Relaxed structures: CdGeBr4

In CdGeBr4, a fraction x of the Ge atoms was replaced by Sn. Every composition used one cell of 12 atoms with 2 of these sites, and the atoms and the lattice relaxed.

CdGeBr4 (C2/m), relaxed in rVV10 (our DFT code):
{"group": "C2/m", "cell": {"a": 14.309, "b": 4.057, "c": 7.05, "beta": 119.48}, "sites": [["Br", "4i", 0.1291, 0.5, 0.9656], ["Br", "4i", 0.1302, 0, 0.4601], ["Cd", "2a", 0, 0, 0], ["Ge", "2d", 0, 0.5, 0.5]]}

CdGeBr4 (C2/m), relaxed in vdW-DF2 (VASP):
{"group": "C2/m", "cell": {"a": 14.754, "b": 4.184, "c": 7.28, "beta": 119.52}, "sites": [["Br", "4i", 0.1264, 0.5, 0.2899], ["Br", "4i", 0.1274, 0, 0.7976], ["Cd", "2a", 0, 0, 0], ["Ge", "2d", 0, 0.5, 0.5]]}

CdGeBr4 (C2/m), relaxed in LDA (CP2K):
{"group": "C2/m", "cell": {"a": 13.94, "b": 3.944, "c": 6.832, "beta": 119.22}, "sites": [["Br", "4i", 0.1296, 0.5, 0.9649], ["Br", "4i", 0.1305, 0, 0.4616], ["Cd", "2a", 0, 0, 0], ["Ge", "2d", 0, 0.5, 0.5]]}

Cd2SnGeBr8 (P-1), relaxed in rVV10 (our DFT code):
{"group": "P-1", "cell": {"a": 7.463, "b": 7.488, "c": 8.263, "alpha": 106.03, "beta": 106.03, "gamma": 112.56}, "sites": [["Br", "2i", 0.0169, 0.2799, 0.3248], ["Br", "2i", 0.0356, 0.2911, 0.831], ["Br", "2i", 0.4516, 0.1907, 0.1494], ["Br", "2i", 0.4546, 0.1895, 0.6721], ["Cd", "1a", 0, 0, 0], ["Cd", "1b", 0, 0, 0.5], ["Ge", "1e", 0.5, 0.5, 0], ["Sn", "1h", 0.5, 0.5, 0.5]]}

Cd2SnGeBr8 (P-1), relaxed in vdW-DF2 (VASP):
{"group": "P-1", "cell": {"a": 7.689, "b": 7.719, "c": 8.523, "alpha": 106.04, "beta": 106.05, "gamma": 112.48}, "sites": [["Br", "2i", 0.0205, 0.2777, 0.3253], ["Br", "2i", 0.038, 0.2891, 0.8311], ["Br", "2i", 0.449, 0.1938, 0.1501], ["Br", "2i", 0.4518, 0.1928, 0.6716], ["Cd", "1a", 0, 0, 0], ["Cd", "1b", 0, 0, 0.5], ["Ge", "1e", 0.5, 0.5, 0], ["Sn", "1h", 0.5, 0.5, 0.5]]}

Cd2SnGeBr8 (P-1), relaxed in LDA (CP2K):
{"group": "P-1", "cell": {"a": 7.284, "b": 7.299, "c": 8.036, "alpha": 105.96, "beta": 106.01, "gamma": 112.87}, "sites": [["Br", "2i", 0.0168, 0.2803, 0.3246], ["Br", "2i", 0.0365, 0.2919, 0.8315], ["Br", "2i", 0.4534, 0.1912, 0.1493], ["Br", "2i", 0.4556, 0.19, 0.6734], ["Cd", "1a", 0, 0, 0], ["Cd", "1b", 0, 0, 0.5], ["Ge", "1e", 0.5, 0.5, 0], ["Sn", "1h", 0.5, 0.5, 0.5]]}

CdSnBr4 (C2/m), relaxed in r2SCAN+rVV10 (our DFT code):
{"group": "C2/m", "cell": {"a": 14.439, "b": 4.108, "c": 7.283, "beta": 119.32}, "sites": [["Br", "4i", 0.1255, 0.5, 0.2731], ["Br", "4i", 0.1295, 0, 0.8174], ["Cd", "2a", 0, 0, 0], ["Sn", "2d", 0, 0.5, 0.5]]}

CdSnBr4 (started in C2/m), relaxed in rVV10 (our DFT code):
{"group": "P-1", "cell": {"a": 4.187, "b": 7.382, "c": 7.471, "alpha": 61.18, "beta": 73.75, "gamma": 89.99}, "sites": [["Br", "2i", 0.1327, 0.8203, 0.7341], ["Br", "2i", 0.3701, 0.7216, 0.2601], ["Cd", "1a", 0, 0, 0], ["Sn", "1e", 0.5, 0.5, 0]]}
